Relaxed structures from a DFT study of Co on Ti's site in BaTiO3 (P4mm)

They can include metastable forms and reference structures, such as a clean host or a free molecule. Learned potentials proposed many of the starting structures, and made any amorphous part.

A periodic cell (Ba12CoO36Ti11, charge +1, atomic moments summing to 1.9 μB), relaxed in r2SCAN:
60
Lattice="-3.972 -7.944 -4.1134 3.972 -7.944 4.1134 -7.944 3.972 4.1134" pbc="T T T"
Ba -3.973 -7.94 -4.097
Ti -5.974 -5.978 -2.145
O -1.997 -11.874 -2.009
O -3.982 -9.953 -2.02
O -1.996 -7.945 -2.031
O -7.951 -5.985 -2.015
O -3.996 -5.998 -2.021
Co -1.991 -6.017 -2.027
O -1.995 -3.967 -2.016
O -1.999 -5.989 -0.258
Ba -0.03 -7.956 -0.018
Ba -3.962 -7.935 -0.022
Ba -7.974 -3.976 0.011
Ba -3.961 -4.028 -0.015
Ba -0.046 -4.049 -0.006
O -2.01 -13.913 0.111
O -5.961 -9.964 0.085
O -2 -9.956 0.088
O -5.98 -5.983 0.13
O -5.962 -2.012 0.108
O -1.986 -2.008 0.109
Ti -5.973 -9.942 1.894
Ti -1.969 -2.008 1.946
Ti -2.006 -9.955 1.969
Ti -9.929 -6.033 2.027
Ti -5.97 -5.977 1.972
Ti -5.948 -2.023 1.964
O -5.96 -11.934 2.115
O -1.993 -11.927 2.114
O -3.984 -9.955 2.112
O -0.009 -9.951 2.103
O -7.93 -9.948 2.118
O -5.964 -7.994 2.128
O -1.991 -7.948 2.074
O 1.982 -7.941 2.123
O -7.965 -5.982 2.099
O -3.961 -5.992 2.08
O -0.018 -5.975 2.078
O -5.968 -4.008 2.114
O -1.999 -4.022 2.078
O -7.959 -2.016 2.086
O -4.007 -2.021 2.101
O -5.972 -0.009 2.106
O -2.005 -0.04 2.113
Ti -2.014 -5.99 2.276
Ba -7.942 -8.002 4.108
Ba -4.011 -8.007 4.141
Ba -0.001 -7.983 4.126
O -2.003 -5.985 4.114
Ba -4.013 -4.002 4.118
Ba 0 -4.006 4.124
Ba -3.981 -0.034 4.094
O -5.975 1.953 4.146
O -5.968 -5.977 4.229
O -5.963 -2.004 4.246
O -5.971 -9.949 4.445
Ti -5.996 -6.034 6.082
Ti -5.984 -2.083 6.091
O -3.952 -5.976 6.209
Ti -2.025 -5.983 6.293

A periodic cell (Ba26CoO78Ti25, charge -1, atomic moments summing to 3.9 μB), relaxed in r2SCAN:
130
Lattice="11.9159 3.972 0 0 11.9159 -4.1134 3.972 0 12.3402" pbc="T T T"
O 5.996 13.897 -4.032
Ti 1.976 9.927 -2.158
Ti 5.954 9.938 -2.162
Ti 9.934 9.928 -2.16
Ti 9.911 13.906 -2.167
O 5.955 7.947 -2.009
O 1.995 7.961 -2.008
O 3.981 9.949 -2.009
O 7.957 9.928 -2.01
O 11.926 9.934 -2.007
O 5.992 11.906 -2.013
O 9.951 11.914 -2.008
O 1.993 11.972 -2.03
O 7.986 13.894 -2.01
O 11.946 13.919 -2.007
O 1.99 1.986 -0.064
Ba 3.96 3.947 -0.023
Ba 7.946 3.969 -0.04
Ba 3.975 7.947 -0.034
Ba 7.94 7.946 -0.037
Ba 11.935 7.921 -0.022
Ba 3.966 11.941 -0.045
Ba 7.95 11.922 -0.031
Ba 11.919 11.921 -0.032
O 1.99 5.954 0.108
O 5.954 5.959 0.1
O 9.902 5.96 0.078
O 1.994 9.945 0.105
O 5.96 9.938 0.107
O 9.935 9.933 0.108
O 9.945 13.906 0.109
Ti 5.933 1.984 1.937
Ti 5.968 5.947 1.944
Ti 1.984 5.955 1.95
Ti 9.952 5.953 1.934
Ti 5.952 9.931 1.948
Ti 9.921 9.92 1.949
Co 1.984 1.984 1.961
Ti 1.987 9.942 1.952
Ti 9.936 13.903 1.951
O 4.072 1.985 2.071
O 1.991 3.924 2.082
O 5.984 3.979 2.097
O 9.916 3.964 2.097
O 3.965 5.943 2.105
O 7.918 5.966 2.101
O 11.824 5.963 2.071
O 1.992 7.937 2.099
O 5.949 7.952 2.098
O 9.908 7.959 2.099
O 3.973 9.933 2.101
O 7.945 9.939 2.1
O 11.929 9.917 2.105
O 5.962 11.916 2.108
O 9.944 11.915 2.105
O 7.961 13.9 2.107
O 11.93 13.902 2.104
Ba 3.966 3.946 4.067
Ba 7.946 3.968 4.08
Ba 11.926 3.993 4.066
Ba 3.973 7.938 4.076
Ba 7.942 7.941 4.076
Ba 11.925 7.923 4.065
Ba 3.986 11.924 4.09
Ba 7.943 11.925 4.086
Ba 11.922 11.913 4.081
O 5.974 1.986 4.241
O 5.954 5.954 4.224
O 9.92 5.958 4.229
O 5.962 9.919 4.213
O 9.936 9.925 4.221
O 13.906 9.914 4.217
O 9.951 13.9 4.214
O 13.913 13.897 4.22
O 1.986 1.988 4.275
Ti 5.959 1.985 6.094
Ti 5.955 5.953 6.065
Ti 9.927 5.957 6.07
Ti 13.901 5.959 6.089
Ti 5.96 9.931 6.057
Ti 9.93 9.928 6.063
Ti 13.904 9.921 6.064
Ti 9.931 13.899 6.065
Ti 13.907 13.902 6.065
O 3.982 1.987 6.231
O 5.964 3.975 6.222
O 9.937 3.971 6.221
O 13.906 3.965 6.234
O 3.976 5.954 6.215
O 7.944 5.957 6.219
O 11.911 5.958 6.228
O 5.96 7.941 6.216
O 9.932 7.943 6.22
O 13.905 7.95 6.234
O 3.982 9.926 6.213
O 7.952 9.926 6.214
O 11.924 9.925 6.215
O 5.965 11.894 6.196
O 9.943 11.91 6.213
O 13.912 11.91 6.211
O 11.936 13.897 6.209
Ba 3.986 3.965 8.204
Ba 7.939 3.961 8.2
Ba 11.916 3.97 8.201
Ba 3.971 7.943 8.194
Ba 7.944 7.944 8.194
Ba 11.913 7.943 8.202
Ba 7.93 11.938 8.201
Ba 11.928 11.91 8.191
O 5.967 1.985 8.346
O 5.96 5.97 8.332
O 9.924 5.958 8.339
O 13.892 5.959 8.333
O 5.966 9.936 8.339
O 9.936 9.93 8.335
O 13.91 9.928 8.338
O 13.914 13.898 8.329
Ti 5.959 5.949 10.173
Ti 9.926 5.955 10.183
Ti 13.903 5.958 10.183
O 3.954 1.985 10.302
Ti 5.96 1.982 10.261
O 7.978 1.983 10.302
O 5.965 3.994 10.31
O 9.936 3.972 10.327
O 13.906 3.969 10.326
O 7.944 5.962 10.331
O 11.909 5.96 10.324
O 13.907 7.946 10.331
Ba 3.99 0.021 12.317

A periodic cell (Ba26CoO78Ti25, charge +1, atomic moments summing to 1.9 μB), relaxed in r2SCAN:
130
Lattice="11.9159 3.972 0 0 11.9159 -4.1134 3.972 0 12.3402" pbc="T T T"
Ti 5.965 9.935 -2.152
Ti 9.939 9.923 -2.151
Ti 9.919 13.905 -2.155
Ti 1.984 9.809 -2.127
O 1.992 7.959 -1.995
O 5.947 7.955 -1.996
O 7.951 9.933 -2.002
O 11.933 9.932 -1.994
O 3.951 9.97 -1.985
O 5.97 11.919 -1.997
O 9.952 11.925 -1.999
O 1.999 12.137 -1.979
O 7.956 13.903 -2.009
O 11.955 13.942 -1.986
Ba 0.023 0.021 0.006
Ba 3.954 3.945 0.004
Ba 7.944 3.97 -0.026
Ba 3.993 7.944 -0.019
Ba 7.944 7.943 -0.027
Ba 11.934 7.917 0.01
Ba 3.978 11.94 -0.032
Ba 7.95 11.914 -0.028
Ba 11.898 11.915 -0.021
O 5.97 1.987 0.11
O 1.994 5.936 0.145
O 5.957 5.956 0.126
O 9.926 5.958 0.112
O 5.961 9.932 0.122
O 9.941 9.926 0.127
O 1.992 9.955 0.101
O 9.938 13.903 0.122
O 1.987 1.985 0.19
Co 1.976 1.987 2.011
Ti 5.943 1.98 1.952
Ti 5.95 5.944 1.962
Ti 9.918 5.956 1.954
Ti 1.98 6.075 1.985
Ti 5.953 9.929 1.956
Ti 9.918 9.92 1.964
Ti 1.983 10 1.954
Ti 9.932 13.904 1.959
O 3.988 1.99 2.085
O 2 3.758 2.133
O 5.974 3.979 2.115
O 9.937 3.977 2.114
O 3.964 5.922 2.124
O 7.969 5.961 2.103
O 11.95 5.96 2.082
O 1.995 7.928 2.099
O 5.953 7.939 2.116
O 9.938 7.943 2.118
O 3.97 9.926 2.109
O 7.958 9.925 2.112
O 11.959 9.893 2.126
O 5.962 11.912 2.113
O 9.953 11.906 2.115
O 7.954 13.895 2.108
O 11.937 13.899 2.11
O 13.908 15.881 2.114
Ba 3.975 3.954 4.088
Ba 7.951 3.97 4.086
Ba 11.914 3.999 4.077
Ba 3.987 7.948 4.103
Ba 7.945 7.939 4.091
Ba 11.916 7.927 4.086
Ba 3.976 11.914 4.094
Ba 7.957 11.91 4.086
Ba 11.906 11.924 4.103
O 5.963 1.985 4.227
O 5.967 5.954 4.23
O 9.94 5.957 4.231
O 5.963 9.933 4.239
O 9.933 9.928 4.236
O 13.909 9.911 4.205
O 9.932 13.903 4.241
O 13.91 13.902 4.227
O 1.99 1.988 4.255
Ti 5.959 1.981 6.065
Ti 5.959 5.948 6.066
Ti 9.931 5.961 6.074
Ti 13.899 5.985 6.087
Ti 5.961 9.92 6.076
Ti 9.925 9.933 6.076
Ti 13.899 9.935 6.062
Ti 9.928 13.9 6.084
Ti 13.907 13.91 6.072
O 3.979 1.983 6.229
O 5.965 3.966 6.226
O 9.942 3.968 6.226
O 3.977 5.953 6.22
O 7.952 5.954 6.224
O 11.923 5.956 6.234
O 5.963 7.943 6.236
O 9.935 7.942 6.23
O 13.908 7.95 6.228
O 3.98 9.932 6.228
O 7.947 9.931 6.23
O 11.927 9.93 6.221
O 5.963 11.924 6.232
O 9.93 11.917 6.232
O 13.909 11.911 6.216
O 11.925 13.905 6.223
Ba 3.967 3.97 8.199
Ba 7.961 3.968 8.196
Ba 11.91 3.977 8.213
Ba 3.968 7.94 8.195
Ba 7.954 7.937 8.198
Ba 11.914 7.945 8.208
Ba 7.926 11.935 8.229
Ba 11.918 11.917 8.201
O 5.965 1.983 8.338
O 13.907 5.958 8.344
O 13.911 9.93 8.349
O 13.915 13.904 8.348
O 5.962 5.949 8.358
O 9.927 5.957 8.352
O 9.928 9.933 8.352
O 5.965 9.95 8.376
Ti 5.958 1.959 10.152
Ti 5.959 5.887 10.191
Ti 9.924 5.952 10.192
Ti 13.904 5.959 10.192
O 3.987 1.988 10.334
O 7.936 1.988 10.34
O 5.962 3.963 10.344
O 9.926 3.976 10.347
O 13.912 3.974 10.339
O 7.937 5.96 10.348
O 11.918 5.962 10.336
O 13.914 7.948 10.343

A periodic cell (Ba26CoO78Ti25, charge +3, atomic moments summing to 3.8 μB), relaxed in r2SCAN:
130
Lattice="11.9159 3.972 0 0 11.9159 -4.1134 3.972 0 12.3402" pbc="T T T"
Ti 9.943 9.925 -2.153
Ti 1.985 9.731 -2.113
Ti 5.981 9.945 -2.142
Ti 10.006 13.896 -2.137
O 1.993 7.937 -2.009
O 5.923 7.985 -1.999
O 11.926 9.933 -1.996
O 7.929 9.957 -1.997
O 3.888 10.058 -1.979
O 9.952 11.94 -1.986
O 5.943 11.954 -1.988
O 7.959 13.922 -2.001
O 11.942 13.943 -1.966
Ba 4.039 4.013 -0.092
Ba 7.945 3.969 -0.061
Ba 11.897 7.95 -0.051
O 2.073 2.058 0.005
Ba 3.985 7.958 -0.025
Ba 7.931 7.95 -0.036
Ba 7.953 11.905 -0.006
Ba 11.891 11.902 0
Ba 3.977 11.952 0.015
O 5.97 1.991 0.13
O 1.998 5.947 0.123
O 5.949 5.962 0.132
O 5.954 9.931 0.125
O 9.944 9.902 0.139
O 1.981 9.975 0.087
O 9.927 13.889 0.145
O 9.97 5.939 0.171
Co 2.232 2.219 1.806
Ti 6.105 1.995 1.97
Ti 9.721 5.926 2.007
Ti 5.855 5.965 1.97
Ti 1.956 6.084 1.96
Ti 5.943 9.931 1.961
Ti 9.918 9.919 1.979
Ti 1.982 10 1.964
Ti 9.909 13.888 1.989
O 1.528 0.494 2.102
O 3.924 1.978 2.09
O 1.993 3.91 2.091
O 5.938 3.961 2.124
O 12.418 5.493 2.099
O 3.961 5.926 2.119
O 7.922 5.948 2.111
O 1.998 7.931 2.088
O 5.945 7.924 2.119
O 10.052 7.851 2.139
O 3.973 9.919 2.099
O 7.978 9.872 2.114
O 11.96 9.893 2.123
O 5.97 11.893 2.108
O 9.948 11.874 2.123
O 7.955 13.881 2.118
O 11.933 13.883 2.119
O 13.91 15.865 2.142
O 9.966 3.991 2.155
Ba 3.99 3.974 4.134
Ba 7.931 3.955 4.14
Ba 11.938 7.93 4.132
Ba 3.976 7.955 4.107
Ba 7.941 7.953 4.112
Ba 3.978 11.909 4.098
Ba 7.952 11.898 4.087
Ba 11.913 11.919 4.1
O 5.952 1.984 4.228
O 5.963 5.962 4.234
O 9.965 5.952 4.202
O 5.967 9.927 4.234
O 9.943 9.913 4.227
O 13.914 9.914 4.214
O 9.94 13.893 4.222
O 13.908 13.892 4.211
Ba 11.867 3.944 4.251
O 2.018 2.014 4.353
Ti 13.894 13.891 6.045
Ti 5.947 1.981 6.087
Ti 5.959 5.948 6.075
Ti 9.934 5.971 6.081
Ti 13.905 5.998 6.133
Ti 5.962 9.906 6.067
Ti 9.938 9.928 6.062
Ti 13.905 9.931 6.064
Ti 9.928 13.889 6.059
O 5.968 3.97 6.224
O 9.93 3.965 6.239
O 3.983 5.957 6.218
O 7.96 5.963 6.213
O 9.937 7.943 6.222
O 5.969 7.953 6.234
O 3.98 9.928 6.212
O 7.95 9.93 6.229
O 11.923 9.926 6.215
O 5.975 11.932 6.221
O 9.937 11.916 6.223
O 13.907 11.916 6.218
O 11.932 13.902 6.221
O 3.999 1.982 6.266
O 11.907 5.963 6.259
O 13.912 7.968 6.264
Ba 3.943 11.88 8.112
Ba 3.973 3.974 8.205
Ba 7.958 3.966 8.187
Ba 11.909 3.977 8.222
Ba 3.966 7.924 8.173
Ba 7.959 7.938 8.188
Ba 11.914 7.961 8.217
Ba 7.978 11.899 8.169
Ba 11.938 11.91 8.192
O 5.976 1.981 8.315
O 5.966 5.956 8.342
O 9.929 5.976 8.338
O 13.907 5.968 8.365
O 9.918 9.948 8.363
O 13.907 9.942 8.36
O 5.947 9.971 8.397
O 13.922 13.911 8.372
Ti 5.964 1.946 10.145
Ti 5.961 5.859 10.173
Ti 9.927 5.962 10.168
Ti 13.891 5.96 10.19
O 3.998 1.997 10.334
O 7.969 1.994 10.316
O 5.975 3.984 10.311
O 9.945 3.99 10.319
O 13.899 3.978 10.323
O 7.948 5.972 10.33
O 11.921 5.986 10.347
O 13.905 7.96 10.35

A periodic cell (Ba26CoO78Ti25, charge -3, atomic moments summing to 2.1 μB), relaxed in r2SCAN:
130
Lattice="11.9159 3.972 0 0 11.9159 -4.1134 3.972 0 12.3402" pbc="T T T"
O 5.983 13.892 -4.014
Ti 5.946 9.939 -2.136
Ti 9.93 9.936 -2.135
Ti 1.976 9.983 -2.138
Ti 9.913 13.908 -2.141
O 1.995 7.892 -2
O 5.964 7.918 -1.99
O 4 9.903 -1.995
O 7.959 9.905 -1.986
O 11.917 9.901 -1.99
O 1.994 11.82 -2.022
O 5.983 11.887 -1.996
O 9.942 11.89 -1.989
O 7.998 13.885 -1.991
O 11.927 13.877 -1.996
O 1.991 1.973 -0.163
Ba 0.036 0.025 0.01
Ba 3.946 3.936 0.015
Ba 7.946 3.965 -0.006
Ba 3.969 7.93 -0.015
Ba 7.949 7.934 -0.012
Ba 11.958 7.911 0.011
Ba 3.965 11.942 -0.025
Ba 7.936 11.925 -0.008
Ba 11.932 11.906 -0.017
O 5.947 5.949 0.115
O 1.987 5.962 0.096
O 9.914 5.955 0.093
O 1.994 9.929 0.11
O 5.959 9.926 0.112
O 9.936 9.927 0.122
O 9.954 13.907 0.117
Ti 5.91 1.983 1.993
Ti 2.008 5.895 1.976
Ti 5.984 5.941 1.972
Ti 9.982 5.947 1.974
Ti 1.993 9.902 1.968
Ti 5.962 9.921 1.969
Ti 9.946 9.912 1.969
Ti 9.938 13.89 1.97
Co 1.988 1.982 2.087
O 4.075 1.977 2.098
O 5.97 3.979 2.112
O 9.922 3.961 2.114
O 1.984 4.062 2.1
O 3.967 5.979 2.12
O 7.898 5.969 2.12
O 11.816 5.962 2.096
O 1.985 8.003 2.121
O 5.951 7.964 2.108
O 9.911 7.967 2.115
O 7.938 9.947 2.116
O 3.974 9.952 2.113
O 11.895 9.952 2.119
O 5.96 11.914 2.105
O 9.933 11.937 2.117
O 11.921 13.924 2.115
Ba 3.966 3.938 4.092
Ba 7.934 3.958 4.104
Ba 11.942 3.988 4.078
Ba 3.973 7.943 4.099
Ba 7.941 7.941 4.096
Ba 11.94 7.921 4.085
Ba 3.987 11.926 4.11
Ba 7.933 11.931 4.103
Ba 11.923 11.918 4.1
O 5.975 1.986 4.246
O 5.947 5.957 4.228
O 9.918 5.96 4.229
O 5.961 9.91 4.226
O 9.935 9.929 4.236
O 13.899 9.94 4.235
O 9.958 13.899 4.235
O 13.911 13.906 4.243
O 1.978 1.991 4.294
Ti 9.936 5.948 6.082
Ti 13.906 5.936 6.114
Ti 5.959 5.958 6.086
Ti 5.952 9.948 6.095
Ti 9.927 9.932 6.085
Ti 13.907 9.916 6.087
Ti 9.917 13.908 6.1
Ti 13.898 13.906 6.095
O 3.968 1.996 6.234
Ti 5.954 1.978 6.173
O 7.974 1.997 6.221
O 5.96 3.99 6.219
O 9.933 3.988 6.232
O 13.899 3.991 6.247
O 3.968 5.958 6.232
O 7.941 5.96 6.228
O 11.893 5.968 6.241
O 5.962 7.926 6.221
O 9.929 7.947 6.235
O 13.899 7.969 6.248
O 3.984 9.924 6.234
O 7.957 9.925 6.229
O 11.919 9.932 6.234
O 5.967 11.877 6.176
O 9.939 11.904 6.237
O 13.91 11.916 6.242
O 11.943 13.895 6.234
O 5.969 1.979 8.227
Ba 3.989 3.963 8.223
Ba 7.93 3.96 8.217
Ba 11.918 3.967 8.219
Ba 3.982 7.95 8.217
Ba 7.935 7.948 8.214
Ba 11.914 7.945 8.219
Ba 7.914 11.943 8.239
Ba 11.913 11.917 8.221
O 5.959 5.961 8.336
O 5.968 9.91 8.313
O 13.919 13.898 8.345
O 9.923 5.952 8.351
O 13.881 5.959 8.355
O 9.935 9.924 8.351
O 13.904 9.927 8.356
Ti 5.959 5.985 10.206
Ti 9.926 5.961 10.206
Ti 13.909 5.965 10.22
O 3.953 1.974 10.292
Ti 5.955 2.013 10.324
O 7.98 1.972 10.294
O 5.965 3.959 10.289
O 7.951 5.929 10.347
O 11.903 5.94 10.345
O 9.938 3.954 10.353
O 13.909 3.963 10.357
O 13.904 7.925 10.357

A periodic cell (Ba26CoO78Ti25, charge -2, atomic moments summing to 3 μB), relaxed in r2SCAN:
130
Lattice="11.9159 3.972 0 0 11.9159 -4.1134 3.972 0 12.3402" pbc="T T T"
Ti 5.944 9.934 -2.152
Ti 1.97 9.975 -2.159
Ti 9.905 13.907 -2.154
Ti 9.927 9.932 -2.148
O 1.988 7.91 -2.006
O 5.959 7.933 -2
O 3.989 9.912 -2.007
O 7.949 9.917 -2
O 11.912 9.915 -2.002
O 1.984 11.832 -2.027
O 5.974 11.9 -2.005
O 9.933 11.902 -1.999
O 7.98 13.894 -1.997
O 11.918 13.883 -2.006
O 1.986 1.981 -0.14
Ba 3.943 3.945 -0.009
Ba 7.941 3.97 -0.021
Ba 3.964 7.936 -0.026
Ba 7.945 7.941 -0.023
Ba 11.947 7.919 -0.006
Ba 3.96 11.936 -0.034
Ba 7.934 11.924 -0.019
Ba 11.923 11.909 -0.026
O 5.976 1.981 0.102
O 1.985 5.969 0.099
O 5.947 5.952 0.109
O 9.909 5.958 0.098
O 1.988 9.931 0.109
O 5.954 9.931 0.108
O 9.932 9.929 0.115
O 9.944 13.908 0.113
Co 1.99 1.977 2.034
Ti 5.91 1.984 1.965
Ti 2.001 5.905 1.957
Ti 5.979 5.949 1.958
Ti 9.973 5.953 1.958
Ti 1.986 9.906 1.957
Ti 5.954 9.928 1.958
Ti 9.936 9.923 1.957
Ti 9.931 13.899 1.959
O 4.057 1.984 2.092
O 5.965 3.977 2.106
O 9.918 3.967 2.106
O 1.979 4.056 2.091
O 3.966 5.976 2.109
O 7.903 5.967 2.113
O 11.823 5.966 2.088
O 1.983 7.993 2.117
O 5.951 7.958 2.102
O 9.91 7.963 2.109
O 3.975 9.948 2.105
O 7.939 9.944 2.108
O 11.899 9.951 2.111
O 5.956 11.914 2.103
O 9.928 11.931 2.109
O 11.916 13.92 2.107
Ba 3.962 3.949 4.081
Ba 7.931 3.965 4.093
Ba 11.931 3.986 4.072
Ba 3.969 7.944 4.085
Ba 7.937 7.944 4.085
Ba 11.925 7.932 4.08
Ba 3.984 11.933 4.096
Ba 7.926 11.935 4.092
Ba 11.918 11.918 4.086
O 5.964 1.986 4.25
O 5.945 5.957 4.224
O 9.917 5.959 4.226
O 5.956 9.917 4.22
O 9.932 9.93 4.228
O 13.898 9.936 4.231
O 9.949 13.903 4.226
O 13.906 13.908 4.235
O 1.981 1.987 4.269
Ti 5.95 1.985 6.137
Ti 13.898 5.943 6.092
Ti 5.95 5.962 6.074
Ti 9.925 5.952 6.072
Ti 5.947 9.944 6.077
Ti 9.922 9.933 6.071
Ti 13.901 9.921 6.075
Ti 9.918 13.906 6.078
Ti 13.895 13.908 6.079
O 3.966 1.994 6.226
O 7.961 1.995 6.216
O 5.956 3.984 6.217
O 9.929 3.982 6.223
O 13.898 3.988 6.236
O 3.967 5.957 6.224
O 7.941 5.96 6.221
O 11.899 5.966 6.228
O 5.957 7.932 6.215
O 9.927 7.946 6.224
O 13.897 7.958 6.235
O 3.977 9.929 6.225
O 7.95 9.928 6.22
O 11.915 9.931 6.224
O 5.961 11.885 6.181
O 9.933 11.911 6.226
O 13.904 11.916 6.231
O 11.932 13.9 6.223
Ba 3.985 3.96 8.212
Ba 7.924 3.959 8.208
Ba 11.914 3.973 8.202
Ba 7.934 7.95 8.201
Ba 11.911 7.944 8.204
Ba 3.974 7.952 8.203
Ba 7.918 11.935 8.211
Ba 11.909 11.918 8.205
O 5.961 1.985 8.273
O 5.954 5.965 8.331
O 9.921 5.957 8.342
O 13.882 5.962 8.346
O 5.961 9.913 8.317
O 9.928 9.93 8.341
O 13.899 9.93 8.347
O 13.908 13.904 8.339
Ti 5.954 5.982 10.189
Ti 9.923 5.957 10.19
Ti 13.902 5.963 10.198
O 3.946 1.982 10.298
Ti 5.951 2.007 10.298
O 7.976 1.98 10.298
O 5.959 3.978 10.297
O 9.932 3.963 10.343
O 13.903 3.97 10.347
O 7.947 5.943 10.336
O 11.902 5.95 10.336
O 13.899 7.937 10.347
Ba 4 0.025 12.33

A periodic cell (Ba26CoO78Ti25, atomic moments summing to 4.8 μB), relaxed in r2SCAN:
130
Lattice="11.9159 3.972 0 0 11.9159 -4.1134 3.972 0 12.3402" pbc="T T T"
Ti 1.968 9.925 -2.158
Ti 5.94 9.931 -2.155
Ti 9.919 9.928 -2.151
Ti 9.904 13.896 -2.151
O 5.955 7.945 -2
O 1.986 7.951 -2.006
O 3.977 9.935 -2.004
O 7.946 9.932 -2.001
O 11.915 9.93 -1.999
O 1.995 11.926 -2.02
O 5.965 11.919 -2.004
O 9.936 11.922 -1.999
O 7.964 13.913 -2
O 11.929 13.912 -2.001
Ba 3.953 3.962 -0.016
Ba 7.933 3.964 -0.025
Ba 3.96 7.949 -0.027
Ba 11.904 7.946 -0.021
Ba 7.934 7.95 -0.027
Ba 3.943 11.938 -0.045
Ba 7.938 11.918 -0.026
Ba 11.911 11.916 -0.026
O 1.983 1.988 0.075
O 5.96 1.987 0.107
O 1.981 5.962 0.109
O 5.952 5.959 0.117
O 9.932 5.96 0.121
O 1.982 9.938 0.114
O 5.952 9.935 0.115
O 9.93 9.928 0.12
O 9.934 13.906 0.112
Co 1.919 1.969 1.883
Ti 5.913 1.985 1.955
Ti 1.965 5.945 1.954
Ti 5.92 5.956 1.958
Ti 9.867 5.957 1.962
Ti 1.977 9.93 1.959
Ti 5.94 9.933 1.954
Ti 9.914 9.934 1.96
Ti 9.925 13.907 1.953
O 3.999 1.991 2.09
O 1.993 3.985 2.092
O 5.966 3.985 2.11
O 9.951 3.99 2.116
O 3.981 5.964 2.107
O 7.96 5.963 2.108
O 11.966 5.963 2.094
O 1.985 7.946 2.108
O 5.96 7.946 2.11
O 9.947 7.934 2.115
O 3.972 9.931 2.109
O 7.948 9.924 2.109
O 11.919 9.93 2.109
O 5.956 11.914 2.11
O 9.931 11.913 2.109
O 11.914 13.903 2.107
Ba 3.942 3.948 4.068
Ba 7.937 3.969 4.09
Ba 11.929 3.987 4.079
Ba 3.963 7.943 4.089
Ba 7.939 7.948 4.091
Ba 11.929 7.93 4.077
Ba 3.96 11.909 4.094
Ba 7.942 11.913 4.085
Ba 11.911 11.916 4.085
O 5.953 1.987 4.228
O 5.954 5.957 4.223
O 9.938 5.959 4.219
O 5.954 9.932 4.233
O 9.931 9.927 4.225
O 13.899 9.927 4.229
O 9.926 13.902 4.23
O 13.898 13.898 4.234
O 1.978 1.987 4.295
Ti 5.944 1.984 6.072
Ti 5.946 5.95 6.064
Ti 9.926 5.959 6.067
Ti 13.893 5.956 6.099
Ti 5.951 9.923 6.075
Ti 9.925 9.928 6.067
Ti 13.895 9.925 6.072
Ti 9.911 13.899 6.075
Ti 13.89 13.899 6.074
O 3.979 1.986 6.239
O 7.945 1.986 6.218
O 5.956 3.973 6.221
O 9.929 3.973 6.22
O 13.898 3.963 6.243
O 3.972 5.958 6.222
O 7.942 5.958 6.216
O 11.901 5.959 6.239
O 5.955 7.945 6.221
O 9.927 7.943 6.222
O 13.898 7.956 6.242
O 3.972 9.933 6.228
O 7.941 9.931 6.221
O 11.914 9.93 6.221
O 5.956 11.923 6.225
O 9.927 11.914 6.223
O 13.901 11.919 6.226
O 11.917 13.903 6.222
Ba 3.962 3.976 8.205
Ba 7.94 3.973 8.195
Ba 11.907 3.968 8.205
Ba 3.966 7.943 8.202
Ba 7.936 7.944 8.197
Ba 11.905 7.946 8.206
Ba 7.929 11.919 8.207
Ba 11.909 11.92 8.202
Ba 15.875 15.884 8.204
O 5.957 1.986 8.33
O 5.954 5.957 8.346
O 9.92 5.957 8.347
O 5.955 9.932 8.339
O 9.925 9.932 8.342
O 13.898 9.934 8.349
O 13.905 13.906 8.348
O 13.896 5.959 8.357
Ti 5.937 1.979 10.163
Ti 5.948 5.952 10.187
Ti 9.911 5.955 10.187
Ti 13.878 5.957 10.193
O 3.979 1.988 10.34
O 7.944 1.988 10.333
O 5.956 3.972 10.337
O 9.926 3.975 10.34
O 13.901 3.977 10.344
O 7.939 5.96 10.34
O 11.914 5.96 10.343
O 13.901 7.945 10.345

A periodic cell (Ba12CoO36Ti11, charge +3, net moment 4 μB), relaxed in HSE06:
60
Lattice="-3.972 -7.944 -4.1134 3.972 -7.944 4.1134 -7.944 3.972 4.1134" pbc="T T T"
Ti -6.185 -5.985 -2.148
O -1.977 -11.94 -2.018
O -3.939 -9.898 -1.964
O -5.915 -7.915 -1.953
O -2.467 -7.401 -2.014
O -3.442 -6.417 -2.012
O -7.96 -5.961 -2.009
O -1.994 -4.009 -2.036
Ba -7.916 -3.986 -0.064
Ba -0.054 -7.919 -0.042
Ba -3.934 -3.98 -0.014
O -5.968 -9.928 0.142
O -1.975 -9.922 0.104
Ba -4.029 -7.992 0.142
O -5.945 -5.943 0.121
O -5.926 -1.996 0.129
O -1.954 -13.93 0.175
O -9.96 -5.938 0.181
O -1.949 -5.92 0.248
O -1.952 -1.986 0.164
Co -9.676 -1.725 1.778
Ti -6.049 -9.989 1.93
Ti -2.02 -9.919 1.935
Ti -5.948 -5.954 1.94
Ti -5.809 -2.003 1.919
Ti -9.934 -6.186 1.969
Ti -1.982 -5.916 1.979
Ti -1.891 -1.971 1.957
O -1.869 -12.013 2.128
O -5.97 -11.897 2.13
O -3.894 -9.961 2.097
O -7.929 -9.934 2.111
O 0.064 -9.95 2.1
O -1.954 -7.981 2.117
O 1.982 -7.955 2.079
O -5.987 -7.883 2.103
O -8.046 -5.853 2.116
O -3.995 -5.932 2.115
O -5.98 -3.929 2.109
O -8.009 -1.988 2.064
O -3.976 -1.974 2.095
O -5.983 0 2.121
O 0.048 -5.962 2.15
O -1.952 -3.938 2.152
Ba -3.912 -7.89 3.988
Ba -3.98 -3.968 4.043
O -5.872 -9.835 4.129
Ba -0.012 -7.965 4.063
Ba -7.972 -7.93 4.06
Ba -0.037 -3.979 4.116
Ba -7.961 -0.008 4.072
Ba -3.97 -0.026 4.075
O -5.981 -5.937 4.226
O -2.003 -5.96 4.272
O -5.987 -1.994 4.26
Ti -6.025 -5.867 6.003
Ti -6.018 -2.045 6.044
Ti -2.107 -6.002 6.063
O -3.977 -5.978 6.209
Ba -4.02 -4.012 8.129
